Relaxed structures: MgCd2S2Te

One point defect at a time was put into MgCd2S2Te: Cd vacancy (next to 4 S); Te vacancy; O interstitial. The perfect cell has 24 atoms. Its lattice was held, and the atoms relaxed.

A neutral Cd vacancy (next to 4 S) in MgCd2S2Te (P3m1), 24-atom cell, relaxed in r2SCAN:
{"group": "P3m1", "cell": {"a": 8.527, "c": 10.538}, "sites": [["Cd", "1c", "2/3", "1/3", 0.0363], ["Cd", "3d", 0.0129, 0.5065, 0.3299], ["Cd", "3d", 0.1652, 0.3304, 0.0386], ["Mg", "1b", "1/3", "2/3", 0.6297], ["Mg", "3d", 0.327, 0.1635, 0.6226], ["S", "1a", 0, 0, 0.5918], ["S", "1c", "2/3", "1/3", 0.2707], ["S", "3d", 0.0003, 0.5002, 0.5784], ["S", "3d", 0.1629, 0.3258, 0.2693], ["Te", "1b", "1/3", "2/3", 0.9063], ["Te", "3d", 0.3351, 0.1675, 0.9042]]}

A neutral Cd vacancy (next to 4 S) in MgCd2S2Te (P3m1), 24-atom cell, relaxed in PBEsol:
{"group": "P3m1", "cell": {"a": 8.471, "c": 10.437}, "sites": [["Cd", "1c", "2/3", "1/3", 0.0371], ["Cd", "3d", 0.014, 0.507, 0.329], ["Cd", "3d", 0.1653, 0.3305, 0.0388], ["Mg", "1b", "1/3", "2/3", 0.6291], ["Mg", "3d", 0.3275, 0.1638, 0.6218], ["S", "1a", 0, 0, 0.5906], ["S", "1c", "2/3", "1/3", 0.2721], ["S", "3d", 0.0002, 0.5001, 0.5778], ["S", "3d", 0.162, 0.3239, 0.2704], ["Te", "1b", "1/3", "2/3", 0.9074], ["Te", "3d", 0.3352, 0.1676, 0.9047]]}

A neutral Te vacancy in MgCd2S2Te (P3m1), 24-atom cell, relaxed in r2SCAN:
{"group": "P3m1", "cell": {"a": 8.527, "c": 10.538}, "sites": [["Cd", "1b", "1/3", "2/3", 0.0125], ["Cd", "1c", "2/3", "1/3", 0.3244], ["Cd", "3d", 0.168, 0.336, 0.3373], ["Cd", "3d", 0.2501, 0.1251, 0.0146], ["Mg", "1a", 0, 0, 0.6045], ["Mg", "3d", 0.503, 0.006, 0.652], ["S", "1b", "1/3", "2/3", 0.2624], ["S", "1c", "2/3", "1/3", 0.5756], ["S", "3d", 0.1664, 0.3329, 0.5865], ["S", "3d", 0.3271, 0.1635, 0.2608], ["Te", "3d", 0.5084, 0.0168, 0.92]]}

A neutral Te vacancy in MgCd2S2Te (P3m1), 24-atom cell, relaxed in PBEsol:
{"group": "P3m1", "cell": {"a": 8.471, "c": 10.437}, "sites": [["Cd", "1b", "1/3", "2/3", 0.0107], ["Cd", "1c", "2/3", "1/3", 0.3237], ["Cd", "3d", 0.1683, 0.3366, 0.3371], ["Cd", "3d", 0.2492, 0.1246, 0.0156], ["Mg", "1a", 0, 0, 0.6033], ["Mg", "3d", 0.5031, 0.0063, 0.6521], ["S", "1b", "1/3", "2/3", 0.261], ["S", "1c", "2/3", "1/3", 0.574], ["S", "3d", 0.167, 0.3341, 0.5858], ["S", "3d", 0.3269, 0.1634, 0.261], ["Te", "3d", 0.5095, 0.0189, 0.9219]]}

A neutral O interstitial in MgCd2S2Te (P3m1), 24-atom cell, relaxed in r2SCAN:
25
Lattice="4.2633 -7.3843 0 -8.5266 0 0 0 0 -10.5378" pbc="T T T"
Te -1.793 -0.928 -10.034
Te 0.236 -4.9 -9.369
Te -4.105 -4.57 -9.44
Te -6.455 -1.103 -9.428
O -1.385 -0.47 -8.167
Mg -4.631 -6.296 -7.324
Mg -0.153 -4.986 -6.601
Mg -6.334 -1.389 -6.58
Mg -2.231 -1.26 -6.579
S -2.276 -6.315 -6.181
S -4.245 -2.49 -6.067
S -0.034 -2.532 -6.006
S 1.894 -6.208 -5.879
Cd -2.105 -6.051 -3.661
Cd -4.204 -2.357 -3.579
Cd 0.042 -2.431 -3.479
Cd 2.131 -6.046 -3.394
S -4.2 -7.292 -2.863
S -0.027 -7.293 -2.672
S -6.331 -3.584 -2.697
S -2.091 -3.634 -2.682
Cd -3.849 -6.838 -0.445
Cd -1.798 -3.681 -0.16
Cd -6.311 -3.52 -0.212
Cd -0.068 -7.308 -0.144

A neutral O interstitial in MgCd2S2Te (P3m1), 24-atom cell, relaxed in PBEsol:
25
Lattice="4.2357 -7.3365 0 -8.4715 0 0 0 0 -10.437" pbc="T T T"
Te -1.78 -0.916 -9.994
Te 0.255 -4.903 -9.292
Te -4.073 -4.456 -9.308
Te -6.486 -1.07 -9.333
O -1.403 -0.482 -8.11
Mg -4.585 -6.287 -7.271
Mg -0.143 -4.945 -6.528
Mg -6.273 -1.391 -6.496
Mg -2.241 -1.275 -6.517
S -2.247 -6.276 -6.123
S -4.218 -2.56 -6.013
S -0.031 -2.499 -5.943
S 1.885 -6.186 -5.82
Cd -2.074 -6.014 -3.623
Cd -4.169 -2.349 -3.543
Cd 2.124 -6.006 -3.356
Cd 0.049 -2.401 -3.433
S -4.163 -7.229 -2.827
S -0.017 -7.258 -2.654
S -6.285 -3.558 -2.672
S -2.066 -3.613 -2.665
Cd -3.852 -6.696 -0.432
Cd -1.759 -3.661 -0.163
Cd -6.282 -3.474 -0.206
Cd -0.098 -7.306 -0.141
